Relaxed structures from a DFT study of Cl on O's site in WO3 (P21/c)

They can include metastable forms and reference structures, such as a clean host or a free molecule. Learned potentials proposed many of the starting structures, and made any amorphous part.

A periodic cell (ClO47W16, charge +1), relaxed in r2SCAN:
64
Lattice="0 -10.3897 0 10.5708 0 0.0118 5.0934 -5.1948 7.7434" pbc="T T T"
O 4.078 -1.674 0.039
O 3.978 -6.804 0.051
O 9.358 -6.845 0.126
O 9.265 -1.595 0.057
O 2.419 -10.689 1.536
O 7.568 -5.34 1.534
W 1.323 -9.275 1.64
W 1.24 -3.99 1.648
O 7.708 -10.572 1.717
O 4.991 -10.156 1.7
O 10.317 -10.137 1.735
W 6.525 -9.191 1.66
O 2.401 -5.405 1.699
O 4.976 -4.906 1.694
O 10.242 -4.902 1.679
W 6.405 -3.821 1.654
O 2.931 -8.117 2.135
O 5.543 -7.513 2.127
O 10.791 -2.339 2.15
W 3.902 -11.762 2.238
W 9.22 -11.793 2.201
O 8.088 -7.958 2.175
W 3.944 -6.619 2.176
W 8.916 -6.374 2.164
O 2.834 -2.812 2.181
O 8.093 -2.824 2.153
O 5.516 -2.282 2.288
Cl 11.065 -7.289 2.695
O 6.487 -9.398 3.805
O 6.526 -4.243 3.811
O 11.788 -4.18 3.804
O 9.169 -11.405 3.913
O 3.801 -11.325 3.925
O 11.914 -9.58 3.861
O 3.883 -6.225 3.888
O 8.905 -6.006 3.873
O 4.932 -13.203 5.55
W 6.452 -9.014 5.521
W 11.749 -9.048 5.53
O 10.225 -8.013 5.466
W 6.462 -3.833 5.519
W 11.74 -3.813 5.524
O 10.211 -13.204 5.576
O 7.619 -12.838 5.558
O 12.907 -12.82 5.602
O 4.923 -8.021 5.577
O 12.914 -7.667 5.552
O 7.616 -7.629 5.551
O 5.345 -10.605 6.04
O 7.936 -10.248 6.026
O 5.335 -5.399 6.035
O 10.614 -5.41 5.973
O 13.211 -5.065 6.018
W 9.128 -11.617 6.077
W 14.426 -11.629 6.148
O 10.625 -10.589 6.079
W 9.128 -6.439 6.086
W 14.412 -6.427 6.08
O 7.92 -5.062 6.138
O 13.226 -10.259 6.193
O 11.687 -14.02 7.687
O 6.376 -13.934 7.724
O 6.427 -8.792 7.683
O 11.585 -8.65 7.694

A periodic cell (ClO47W16, charge +1), relaxed in r2SCAN:
64
Lattice="0 -10.3897 0 10.5708 0 0.0118 5.0934 -5.1948 7.7434" pbc="T T T"
O 3.815 -6.881 0.037
O 9.388 -6.892 0.05
O 4.06 -1.638 0.02
O 9.182 -1.627 0.029
O 6.606 -3.401 0.1
O 2.468 -10.545 1.468
O 10.334 -10.197 1.534
W 1.266 -9.216 1.514
W 6.455 -9.057 1.647
O 7.745 -5.37 1.63
W 1.169 -3.856 1.647
O 7.716 -10.531 1.739
O 5.051 -10.204 1.667
O 2.433 -5.341 1.737
O 5.055 -5.019 1.673
O 10.344 -5.027 1.689
W 6.549 -4.082 1.905
O 8.064 -7.963 2.14
O 5.416 -7.562 2.063
O 2.766 -2.754 2.132
O 10.716 -2.36 2.076
W 3.968 -11.787 2.195
W 9.087 -11.698 2.2
O 2.732 -8.027 2.239
W 3.762 -6.556 2.186
W 9.294 -6.637 2.204
O 10.778 -7.661 2.265
O 8.062 -2.785 2.302
O 5.458 -2.41 2.292
O 6.488 -9.348 3.791
O 6.519 -4.35 3.826
O 11.781 -4.144 3.802
O 3.828 -11.321 3.884
O 9.23 -11.314 3.907
Cl 11.828 -9.998 3.941
O 3.905 -6.186 3.898
O 9.145 -6.177 3.896
O 4.913 -13.196 5.448
O 7.598 -12.802 5.442
W 6.525 -9.046 5.517
W 11.819 -3.841 5.528
O 10.23 -13.153 5.598
O 12.9 -12.763 5.574
O 4.928 -7.991 5.588
O 10.202 -8.025 5.578
O 7.608 -7.588 5.557
O 12.861 -7.605 5.583
W 6.429 -3.745 5.554
O 5.34 -10.588 5.986
O 7.937 -10.24 5.963
W 11.704 -8.875 6.028
O 10.621 -5.369 5.986
O 13.237 -5.03 5.96
W 9.195 -11.652 6.101
W 14.389 -11.566 6.114
W 14.499 -6.454 6.072
W 9.097 -6.359 6.071
O 5.354 -5.361 6.133
O 7.939 -4.992 6.117
O 13.254 -10.194 6.317
O 10.591 -10.556 6.368
O 6.405 -13.81 7.59
O 11.701 -13.984 7.664
O 6.405 -8.796 7.661

A periodic cell (ClO47W16, charge +1), relaxed in r2SCAN:
64
Lattice="0 -10.3897 0 10.5708 0 0.0118 5.0934 -5.1948 7.7434" pbc="T T T"
O 3.801 -6.922 0.039
O 9.174 -1.66 0.034
O 9.238 -6.778 0.05
O 3.951 -1.588 0.061
O 5.084 -5.016 1.522
O 10.357 -10.217 1.585
W 6.549 -3.97 1.617
O 2.481 -10.511 1.75
O 7.758 -10.535 1.73
O 5.066 -10.205 1.694
W 1.257 -9.167 1.651
W 6.549 -9.174 1.663
O 2.477 -5.329 1.712
O 7.761 -5.328 1.732
O 10.353 -5.015 1.716
W 1.261 -3.973 1.668
O 5.476 -7.572 2.11
W 3.943 -11.779 2.22
W 9.218 -11.773 2.24
O 8.063 -7.961 2.201
O 10.758 -7.604 2.199
W 3.957 -6.56 2.212
W 9.226 -6.585 2.234
O 2.774 -2.759 2.2
O 5.473 -2.405 2.151
O 10.752 -2.382 2.167
O 2.784 -7.934 2.319
O 8.058 -2.76 2.264
O 6.474 -9.373 3.84
O 6.407 -4.281 3.827
O 3.928 -11.39 3.936
O 9.238 -11.331 3.944
O 11.57 -9.634 3.873
O 4.101 -6.028 3.882
O 11.799 -4.21 3.858
O 9.212 -6.213 3.95
Cl 12.645 -7.315 5.007
O 7.551 -12.791 5.423
W 6.407 -8.951 5.543
W 6.432 -3.857 5.518
O 10.157 -13.254 5.58
O 4.909 -13.232 5.621
O 12.847 -12.743 5.569
W 11.506 -9.329 5.597
O 4.861 -7.983 5.57
O 7.564 -7.576 5.577
W 11.722 -3.777 5.558
O 10.102 -8.148 5.668
O 13.234 -10.154 6.004
O 8.003 -4.987 6
W 8.955 -11.708 6.088
W 14.414 -11.595 6.082
O 5.343 -10.585 6.059
O 7.942 -10.225 6.055
W 9.153 -6.413 6.092
W 14.489 -6.311 6.137
O 10.682 -5.441 6.077
O 13.354 -4.911 6.092
O 10.611 -10.779 6.226
O 5.475 -5.419 6.222
O 11.709 -13.983 7.689
O 6.51 -13.912 7.71
O 6.401 -8.78 7.692
O 11.791 -8.735 7.656

A periodic cell (ClO119W40, charge +1), relaxed in r2SCAN:
160
Lattice="5.0934 -10.3897 7.7434 -10.3788 -5.1948 -7.7494 5.4774 -10.3897 -7.7316" pbc="T T T"
W -3.649 -14.374 -13.941
O -1.034 -16.528 -11.575
Cl -3.666 -15.182 -11.554
O -6.284 -11.397 -11.56
W 1.537 -14.203 -9.958
O 0.017 -18.396 -9.926
O -2.581 -17.974 -9.918
O -5.271 -13.222 -9.858
O -0.004 -13.206 -9.908
O -2.615 -12.815 -9.906
W -3.76 -14.105 -9.463
W -1.068 -21.971 -9.406
O -2.23 -20.581 -9.425
W -1.064 -16.798 -9.363
O 0.456 -15.8 -9.414
W -6.382 -11.565 -9.403
W -1.033 -11.594 -9.401
O -4.841 -10.598 -9.438
O -7.526 -10.184 -9.437
O -2.229 -10.225 -9.446
O -4.888 -15.776 -9.16
O -2.21 -15.402 -9.22
O 1.502 -19.16 -7.782
O 1.516 -13.96 -7.792
O -3.781 -8.775 -7.799
O -1.111 -22.414 -7.702
O -1.072 -17.279 -7.671
O -3.754 -13.827 -7.655
O -6.419 -12.002 -7.698
O -1.149 -12.022 -7.697
O 4.11 -12.027 -7.704
O -6.394 -6.852 -7.721
O 5.22 -10.184 -6.189
O -7.931 -5.348 -6.23
O 2.616 -20.974 -6.061
W 1.46 -19.579 -6.077
O -2.679 -15.76 -6.07
O -0.078 -15.388 -6.087
O 5.207 -15.37 -6.052
W 1.437 -14.375 -6.086
O -2.673 -10.574 -6.056
O -5.355 -10.192 -6.064
O -0.072 -10.184 -6.079
W -3.842 -9.186 -6.089
W 1.43 -9.166 -6.087
O -0.059 -20.592 -6.049
O 2.609 -15.76 -6.048
O 2.617 -10.553 -6.042
W -3.862 -14.432 -5.84
O 2.935 -23.579 -5.552
O 0.368 -23.221 -5.552
O 2.965 -18.368 -5.558
O 0.358 -12.778 -5.576
O 5.639 -12.755 -5.58
O -2.324 -7.975 -5.563
O -7.629 -7.944 -5.569
O -4.929 -7.584 -5.561
O 0.364 -7.581 -5.571
W -1.148 -22.182 -5.529
O -2.326 -18.355 -5.547
O 0.382 -17.987 -5.52
W -1.131 -16.994 -5.536
W 4.121 -16.967 -5.532
O -2.322 -13.173 -5.481
O 2.951 -13.159 -5.527
O -4.944 -12.79 -5.512
W -6.471 -11.769 -5.531
W -1.167 -11.778 -5.529
W 4.098 -11.765 -5.527
O 2.962 -7.97 -5.549
W -6.444 -6.578 -5.547
W -1.17 -6.58 -5.541
O 1.417 -19.822 -3.919
O -3.901 -14.699 -3.922
O 1.372 -14.622 -3.931
O 6.682 -14.58 -3.908
O -3.881 -9.415 -3.93
O 1.384 -9.406 -3.919
O -3.929 -4.241 -3.929
O 4.059 -21.786 -3.818
O 4.069 -16.564 -3.822
O -1.214 -16.538 -3.839
O -6.515 -11.345 -3.826
O -1.187 -11.338 -3.828
O 4.093 -11.333 -3.82
O -1.215 -6.171 -3.833
O -2.781 -12.815 -2.266
W 1.356 -19.396 -2.215
W 6.637 -19.367 -2.208
O -0.174 -18.39 -2.21
O 5.105 -18.386 -2.171
O -2.79 -17.99 -2.213
O 2.512 -18.005 -2.191
O 7.795 -17.982 -2.195
W -3.936 -14.186 -2.172
W 1.341 -14.195 -2.227
W 6.634 -14.177 -2.2
O -5.459 -13.199 -2.223
O -0.19 -13.197 -2.191
O 5.112 -13.159 -2.155
O 2.497 -12.808 -2.223
W -3.936 -8.997 -2.225
W 1.353 -8.994 -2.212
O -0.178 -7.997 -2.174
O -2.775 -7.609 -2.194
O 2.507 -7.596 -2.197
W 1.321 -3.783 -2.221
O -0.202 -2.796 -2.2
O -2.795 -2.408 -2.228
O 5.556 -20.98 -1.656
O 8.135 -20.583 -1.687
W -1.252 -16.805 -1.674
W 4.025 -16.783 -1.664
O -5.039 -15.783 -1.661
O 0.254 -15.789 -1.681
O 5.543 -15.773 -1.689
O -2.437 -15.407 -1.687
O 2.849 -15.404 -1.702
W -1.246 -11.594 -1.672
O -5.019 -10.602 -1.692
O 0.258 -10.591 -1.667
O -2.433 -10.222 -1.702
O 2.841 -10.211 -1.703
W -1.257 -6.401 -1.67
O 0.26 -5.394 -1.693
O -2.428 -5.006 -1.717
W 4.012 -11.606 -1.614
O -3.966 -13.849 -0.151
O 1.324 -13.952 -0.054
O 1.299 -3.563 -0.064
O 6.605 -19.139 -0.048
O 3.965 -17.199 0.043
O 6.613 -13.967 -0.041
O -1.348 -12.033 0.029
O 1.311 -8.77 -0.046
O -1.328 -6.802 0.039
O 3.839 -12.072 0.073
O -0.274 -15.383 1.642
W 1.239 -14.383 1.646
W 1.236 -3.961 1.647
O 2.418 -15.764 1.683
O 7.723 -15.764 1.71
O 5.024 -15.383 1.675
W 6.542 -14.381 1.666
O 2.413 -10.57 1.705
O -0.276 -10.2 1.678
O 5.02 -10.194 1.662
W 1.236 -9.184 1.66
O 2.418 -5.349 1.691
O 0.155 -12.79 2.162
O 5.433 -12.784 2.156
W -1.372 -11.798 2.201
W 3.89 -11.813 2.214
O 2.751 -7.964 2.195
O 0.163 -7.585 2.167
O 2.742 -13.194 2.257
O 6.478 -14.604 3.818
O 1.187 -9.411 3.821
O 3.89 -11.341 3.909
W 3.813 -11.591 6.075

A periodic cell (ClO47W16, charge +1), relaxed in r2SCAN:
64
Lattice="0 -10.3897 0 10.5708 0 0.0118 5.0934 -5.1948 7.7434" pbc="T T T"
O 9.245 -6.878 0.011
O 4.306 -6.448 0.016
O 9.616 -1.274 0.011
O 6.108 -3.832 0.094
O 2.777 -8.005 1.536
O 2.324 -10.574 1.588
O 5.005 -10.194 1.612
W 6.523 -9.209 1.621
W 11.593 -9.035 1.622
O 2.429 -5.379 1.647
O 10.279 -4.995 1.627
W 1.232 -4.009 1.609
O 7.718 -10.582 1.651
O 7.61 -5.379 1.702
O 8.063 -2.817 1.7
W 6.353 -3.865 2.031
W 3.693 -11.641 2.121
O 10.274 -10.148 2.088
O 5.434 -7.61 2.139
O 10.732 -7.516 2.084
W 3.862 -6.682 2.105
O 2.762 -2.797 2.144
O 10.739 -2.404 2.145
W 9.177 -1.462 2.129
O 8.056 -7.995 2.184
W 9.007 -6.464 2.159
O 4.978 -4.975 2.235
O 5.441 -2.328 2.18
O 3.765 -11.297 3.843
O 6.46 -9.427 3.783
O 3.526 -6.612 3.841
O 11.745 -4.217 3.788
O 8.902 -11.724 3.868
Cl 12.534 -9.094 3.877
O 9.099 -6.116 3.878
O 6.88 -3.889 3.861
O 4.894 -13.142 5.404
O 12.832 -12.75 5.504
W 6.564 -9.107 5.505
O 10.169 -7.974 5.513
O 7.545 -7.572 5.501
O 5.351 -5.393 5.543
W 11.856 -3.903 5.509
W 6.397 -14.076 5.637
O 10.175 -13.235 5.635
O 10.665 -10.568 5.644
O 4.866 -8.053 5.61
O 7.982 -10.201 5.905
O 13.274 -5.002 5.894
O 7.537 -12.742 6.002
W 9.283 -11.679 6
O 5.299 -10.591 6.001
W 3.984 -6.499 5.988
W 9.046 -6.344 6.048
O 10.592 -5.386 6.009
W 14.317 -11.542 6.077
W 11.61 -8.863 6.09
O 7.888 -4.978 6.131
O 12.794 -7.52 6.221
O 13.181 -10.175 6.28
O 5.928 -14.209 7.586
O 6.416 -8.804 7.643
O 11.726 -13.993 7.658
O 9.055 -6.835 7.742

A periodic cell (ClO47W16, charge +1), relaxed in HSE06:
64
Lattice="0 -10.3897 0 10.5708 0 0.0118 5.0934 -5.1948 7.7434" pbc="T T T"
O 3.809 -6.826 0.035
O 4.053 -1.58 0.011
O 9.178 -1.566 0.019
O 9.39 -6.842 0.051
O 6.615 -3.446 0.097
O 2.502 -10.516 1.503
O 10.37 -10.233 1.544
W 1.269 -9.225 1.512
O 5.089 -10.237 1.71
W 6.453 -9.062 1.654
O 7.779 -5.336 1.684
O 5.09 -5.055 1.694
O 10.382 -5.063 1.732
W 1.167 -3.862 1.653
O 7.753 -10.489 1.791
O 2.47 -5.307 1.789
W 6.548 -4.083 1.901
O 5.385 -7.592 2.025
O 10.685 -2.394 2.037
O 8.037 -7.927 2.108
O 2.733 -2.721 2.097
W 3.957 -11.79 2.195
W 9.087 -11.695 2.202
O 2.698 -7.996 2.208
O 10.75 -7.701 2.225
W 3.758 -6.559 2.186
W 9.294 -6.646 2.203
O 5.42 -2.442 2.241
O 8.032 -2.745 2.26
O 6.477 -9.291 3.803
O 6.509 -4.289 3.82
O 11.769 -4.084 3.815
O 3.815 -11.361 3.88
O 9.256 -11.362 3.904
Cl 11.82 -9.982 3.947
O 3.916 -6.25 3.894
O 9.159 -6.238 3.895
O 4.941 -13.158 5.48
O 7.625 -12.826 5.472
W 6.53 -9.044 5.521
W 11.822 -3.839 5.533
W 6.431 -3.732 5.55
O 10.258 -13.129 5.647
O 12.93 -12.8 5.615
O 4.958 -7.964 5.636
O 10.234 -7.988 5.607
O 7.639 -7.624 5.597
O 12.887 -7.636 5.607
O 7.911 -10.273 5.917
O 13.206 -5.068 5.912
O 5.303 -10.552 5.959
W 11.709 -8.874 6.032
O 10.583 -5.337 5.958
W 9.195 -11.646 6.102
W 14.386 -11.558 6.115
W 14.501 -6.446 6.067
W 9.092 -6.35 6.065
O 5.322 -5.327 6.089
O 7.899 -5.024 6.059
O 10.56 -10.525 6.334
O 13.218 -10.223 6.285
O 6.412 -13.862 7.587
O 11.707 -14.046 7.678
O 6.411 -8.861 7.675

A periodic cell (ClO47W16, net moment 1 μB), relaxed in HSE06:
64
Lattice="0 -10.3897 0 10.5708 0 0.0118 5.0934 -5.1948 7.7434" pbc="T T T"
O 3.831 -6.836 0.026
O 9.384 -6.838 0.036
O 6.6 -3.448 0.084
O 2.526 -10.485 1.536
W 1.272 -9.151 1.541
O 10.409 -10.292 1.589
W 6.552 -9.044 1.646
W 1.265 -3.841 1.643
O 5.146 -10.293 1.748
O 7.803 -5.303 1.694
O 5.136 -5.112 1.722
O 7.779 -10.49 1.753
O 2.497 -5.299 1.752
O 10.436 -5.119 1.764
W 6.559 -4.007 1.941
O 5.316 -7.687 2.042
O 7.985 -7.884 2.08
O 2.679 -2.671 2.069
O 10.607 -2.489 2.052
W 3.958 -11.683 2.187
W 9.146 -11.677 2.197
O 2.646 -7.947 2.19
O 10.66 -7.76 2.207
W 3.82 -6.534 2.184
W 9.287 -6.537 2.198
O 7.964 -2.711 2.248
O 5.329 -2.526 2.227
O 6.515 -9.31 3.807
O 11.803 -4.099 3.817
O 3.809 -11.354 3.893
O 9.256 -11.361 3.909
O 3.915 -6.236 3.903
O 9.142 -6.229 3.909
O 6.522 -4.293 3.85
Cl 11.829 -9.975 3.952
O 4.942 -13.162 5.482
O 7.624 -12.824 5.481
W 6.501 -9.063 5.522
W 11.792 -3.858 5.533
W 6.434 -14.119 5.571
O 10.257 -13.134 5.616
O 12.925 -12.808 5.633
O 4.957 -7.97 5.602
O 10.232 -7.991 5.594
O 7.633 -7.631 5.616
O 12.889 -7.633 5.594
O 5.299 -10.558 5.94
O 7.914 -10.276 5.935
O 10.581 -5.343 5.938
O 13.207 -5.072 5.93
W 11.711 -8.862 6.037
W 9.197 -11.635 6.097
W 14.361 -11.573 6.105
W 9.07 -6.371 6.056
W 14.497 -6.438 6.058
O 5.326 -5.339 6.092
O 7.901 -5.024 6.07
O 10.569 -10.534 6.327
O 13.216 -10.221 6.284
O 6.393 -13.864 7.592
O 11.693 -14.049 7.661
O 6.398 -8.861 7.657
O 9.147 -6.772 7.744
O 14.288 -6.778 7.75

A periodic cell (ClO47W16, charge +1), relaxed in DD-RSH-CAM:
64
Lattice="0 -10.3897 0 10.5708 0 0.0118 5.0934 -5.1948 7.7434" pbc="T T T"
O 3.802 -6.762 0.029
O 9.408 -6.78 0.045
O 6.616 -3.5 0.105
O 2.55 -10.466 1.538
W 1.276 -9.228 1.504
O 10.428 -10.284 1.563
W 6.455 -9.069 1.656
O 7.827 -5.279 1.737
O 5.148 -5.105 1.728
W 1.169 -3.87 1.655
O 5.144 -10.283 1.768
O 2.524 -5.257 1.845
O 10.436 -5.11 1.789
O 7.81 -10.431 1.85
W 6.555 -4.082 1.913
O 7.994 -7.872 2.049
O 5.342 -7.639 1.974
O 2.689 -2.673 2.046
O 10.638 -2.444 1.985
W 3.948 -11.793 2.189
W 9.089 -11.692 2.196
O 2.653 -7.943 2.159
O 10.699 -7.752 2.182
W 9.29 -6.651 2.198
W 3.759 -6.557 2.18
O 7.986 -2.686 2.219
O 5.364 -2.488 2.202
O 6.474 -9.217 3.815
O 6.506 -4.22 3.823
O 11.763 -4.007 3.827
O 3.799 -11.421 3.87
O 9.28 -11.421 3.891
Cl 11.818 -9.934 3.947
O 3.927 -6.32 3.884
O 9.159 -6.314 3.89
O 4.991 -13.11 5.513
O 7.667 -12.873 5.514
W 6.531 -9.045 5.527
W 11.823 -3.838 5.538
O 10.284 -7.94 5.647
O 12.931 -7.689 5.647
W 6.435 -3.729 5.559
O 10.298 -13.087 5.704
O 12.97 -12.849 5.674
O 5.003 -7.921 5.692
O 7.68 -7.678 5.655
O 5.249 -10.508 5.912
O 7.862 -10.325 5.862
O 10.529 -5.29 5.91
O 13.153 -5.117 5.856
W 11.714 -8.874 6.05
O 5.263 -5.281 6.041
O 7.85 -5.078 6.006
W 9.19 -11.643 6.101
W 14.382 -11.555 6.116
W 14.494 -6.442 6.062
W 9.088 -6.348 6.06
O 10.507 -10.48 6.297
O 13.171 -10.272 6.262
O 6.417 -13.913 7.584
O 11.702 -14.124 7.69
O 6.409 -8.94 7.688
O 9.15 -6.706 7.746
O 14.263 -6.693 7.75

A periodic cell (ClO47W16, net moment 1 μB), relaxed in DD-RSH-CAM:
64
Lattice="0 -10.3897 0 10.5708 0 0.0118 5.0934 -5.1948 7.7434" pbc="T T T"
O 3.816 -6.772 0.021
O 9.422 -6.779 0.028
O 6.595 -3.496 0.093
W 1.274 -9.157 1.535
O 2.568 -10.439 1.568
O 10.465 -10.344 1.608
W 6.557 -9.044 1.647
W 1.272 -3.841 1.645
O 7.848 -5.247 1.742
O 7.83 -10.436 1.818
O 5.197 -10.341 1.816
O 2.546 -5.253 1.818
O 5.189 -5.16 1.757
O 10.487 -5.17 1.833
O 7.94 -7.828 2.006
O 5.269 -7.736 1.984
W 6.559 -4.005 1.956
O 2.636 -2.625 2.003
O 10.557 -2.543 1.991
O 2.601 -7.9 2.143
W 3.96 -11.68 2.183
W 9.151 -11.681 2.192
O 10.609 -7.812 2.167
W 3.821 -6.539 2.18
W 9.293 -6.54 2.195
O 7.916 -2.659 2.213
O 5.276 -2.571 2.194
O 6.511 -9.22 3.816
O 11.795 -4.008 3.827
O 3.781 -11.414 3.88
O 9.287 -11.423 3.894
O 3.931 -6.312 3.893
O 9.13 -6.309 3.901
O 6.516 -4.24 3.852
Cl 11.828 -9.941 3.959
O 4.991 -13.113 5.506
O 7.666 -12.874 5.517
W 6.511 -9.057 5.526
W 11.8 -3.851 5.537
W 6.438 -14.113 5.578
O 10.281 -7.941 5.633
O 12.931 -7.684 5.638
O 10.297 -13.091 5.678
O 12.965 -12.853 5.693
O 5.005 -7.923 5.665
O 7.677 -7.682 5.678
O 5.244 -10.509 5.882
O 7.866 -10.328 5.869
O 10.526 -5.294 5.879
O 13.155 -5.119 5.862
O 7.847 -5.077 6.026
W 9.194 -11.631 6.097
W 14.361 -11.563 6.107
W 11.717 -8.864 6.061
W 9.072 -6.361 6.05
W 14.492 -6.433 6.053
O 5.263 -5.287 6.052
O 10.513 -10.486 6.296
O 13.17 -10.268 6.279
O 6.393 -13.915 7.588
O 11.687 -14.141 7.669
O 6.398 -8.953 7.668
O 9.168 -6.7 7.733
O 14.27 -6.708 7.737
